Relaxed structures: Zr2Ti4VN7

The amount of C in Zr2Ti4VN7 was varied, by putting it in place of one N atom (site 2 of 7) in cells of 28 and 14 atoms. In each cell the atoms and the lattice relaxed.

Zr2Ti4VN7 (Imm2), relaxed in PBEsol:
{"group": "Imm2", "cell": {"a": 3.043, "b": 4.313, "c": 21.253}, "sites": [["N", "2b", 0, 0.5, 0.1435], ["N", "2b", 0, 0.5, 0.2936], ["N", "2b", 0, 0.5, 0.4274], ["N", "2b", 0, 0.5, 0.5689], ["N", "2b", 0, 0.5, 0.7169], ["N", "2b", 0, 0.5, 0.8572], ["N", "2b", 0, 0.5, 0.9927], ["Ti", "2a", 0, 0, 0.1432], ["Ti", "2a", 0, 0, 0.2907], ["Ti", "2a", 0, 0, 0.4246], ["Ti", "2a", 0, 0, 0.9944], ["V", "2a", 0, 0, 0.8602], ["Zr", "2a", 0, 0, 0.5687], ["Zr", "2a", 0, 0, 0.718]]}

C substituting for N (site 2 of 7) in Zr2Ti4VN7 (Imm2), 7.14% C, relaxed in r2SCAN:
28
Lattice="3.0654 4.3606 0 3.0635 -4.3592 0 -1.5327 -2.1803 -10.7254" pbc="T T T"
Ti 1.585 -2.179 -10.653
Ti 4.543 -2.18 -10.653
N 1.531 -4.36 -10.571
N 1.532 0 -10.569
N 0 -2.18 -9.152
N 3.064 -2.179 -9.176
Ti -0.002 -0.048 -9.103
Ti 3.066 0.049 -9.103
N 1.531 -4.36 -7.676
V 1.61 -2.179 -7.696
V 4.518 -2.18 -7.696
N 1.532 0 -7.669
Ti 3.056 -4.356 -6.266
N 0 -2.18 -6.296
N 3.064 -2.179 -6.253
Ti 3.072 -0.002 -6.266
Zr 1.532 -2.169 -4.678
N 1.532 0 -4.666
N 4.597 0.001 -4.655
Zr 1.532 2.17 -4.678
N 3.064 -2.179 -3.085
N 3.065 2.181 -3.089
Ti 3.023 -4.359 -3.029
Ti 3.105 0 -3.029
Zr 1.531 -2.171 -1.473
N 1.532 0 -1.475
C 4.597 0.001 -1.48
Zr 1.533 2.171 -1.473

C substituting for N (site 2 of 7) in Zr2Ti4VN7 (Imm2), 7.14% C, relaxed in PBEsol:
28
Lattice="3.0413 4.3302 0 3.0398 -4.3292 0 -1.5207 -2.1651 -10.6482" pbc="T T T"
Ti 1.56 -2.164 -10.571
Ti 4.52 -2.164 -10.571
N 1.52 -4.329 -10.491
N 1.52 0 -10.49
N 0 -2.165 -9.074
N 3.04 -2.164 -9.109
Ti 0 -0.024 -9.041
Ti 3.041 0.025 -9.041
V 1.595 -2.165 -7.65
V 4.485 -2.163 -7.65
N 1.52 -4.329 -7.615
N 1.52 0 -7.609
N 0 -2.165 -6.269
Ti 3.034 -4.321 -6.202
N 3.04 -2.164 -6.221
Ti 3.046 -0.008 -6.202
Zr 1.52 -2.159 -4.645
N 1.52 0 -4.628
N 4.561 0.001 -4.62
Zr 1.521 2.159 -4.645
N 3.04 -2.164 -3.061
N 3.041 2.165 -3.065
Ti 3.01 -4.329 -3.021
Ti 3.07 0 -3.021
Zr 1.52 -2.151 -1.463
N 1.52 0 -1.463
C 4.561 0.001 -1.474
Zr 1.521 2.151 -1.463

C substituting for N (site 2 of 7) in Zr2Ti4VN7 (Imm2), 14.3% C, relaxed in r2SCAN:
14
Lattice="-3.0681 0 0 0 4.3678 0 1.5341 -2.1839 -10.7389" pbc="T T T"
Ti -1.534 2.184 -10.683
N -1.534 0 -10.578
N 0 2.184 -9.158
Ti 0 0 -9.115
N -1.534 0 -7.688
V -1.534 2.184 -7.678
Ti 0 0 -6.289
N 0 2.184 -6.28
N -1.534 0 -4.681
Zr -1.534 2.184 -4.694
N 0 2.184 -3.098
Ti 0 0 -3.012
C -1.534 0 -1.485
Zr -1.534 2.184 -1.471

C substituting for N (site 2 of 7) in Zr2Ti4VN7 (Imm2), 14.3% C, relaxed in PBEsol:
14
Lattice="-3.0457 0 0 0 4.337 0 1.5228 -2.1685 -10.6568" pbc="T T T"
Ti -1.523 2.168 -10.59
N -1.523 0 -10.496
Ti 0 0 -9.05
N 0 2.168 -9.084
N -1.523 0 -7.625
V -1.523 2.168 -7.629
Ti 0 0 -6.221
N 0 2.168 -6.246
Zr -1.523 2.168 -4.657
N -1.523 0 -4.642
N 0 2.168 -3.071
Ti 0 0 -3.007
C -1.523 0 -1.475
Zr -1.523 2.168 -1.461
